Cu3AgIn (Cm)

Cu3AgIn was derived from Ag4In (I4/m) by replacing 75% of the Ag by Cu in an ordered pattern.

How was it computed?
r2SCAN: meta-GGA DFT, gave the structure
PBEsol: plane-wave DFT, relaxed for itself

Computing times, on virtual CPUs of a shared AMD EPYC server
Method | k-points | One run
r2SCAN | 10×10×10 | 3.3 min on 1 CPU
PBEsol | 10×10×10 | 2 min on 1 CPU
r2SCAN+D4 | 10×10×10 | 1.7 min on 1 CPU
One run is the wall time to compute the 5-atom cell from scratch, at fixed geometry with those k-points, plus any analysis of its bands, orbitals and charges, which differs between methods.

The density of states is a broadened average over interpolated bands, and can be 20% or more from the value at the Fermi level itself.

Where are the atoms?
{"space_group": "Cm (No. 8)", "abc_angstrom": [8.078, 4.084, 5.651], "angles": [90, 128.67, 90], "sites": [["Cu", "2a", 0.4012, 0, 0.2036], ["Cu", "2a", 0.5876, 0, 0.7674], ["Cu", "2a", 0.2098, 0, 0.6287], ["Ag", "2a", 0.8031, 0, 0.3929], ["In", "2a", 0.9982, 0, 0.0075]]}

What does the calculation predict?
Property | r2SCAN | PBEsol
Formation energy (eV/atom) | 0.053 | 0.044
Volume per atom (Å³) | 14.56 | 14.29
Bulk modulus (GPa) | n/a | 129
Density of states within 0.4 eV of E_F (states/eV per atom) | 0.27 | 0.29
Shear modulus (GPa) | n/a | 27
Debye temperature from elasticity (K) | n/a | 235

It has no band gap in r2SCAN. The machine-learned potential PET-OMAD-S has no result, as it relaxes the crystal to another structure.

What is known of its stability?
At 0 K, r2SCAN finds no imaginary vibration at the zone centre. In r2SCAN it is unstable against its elements.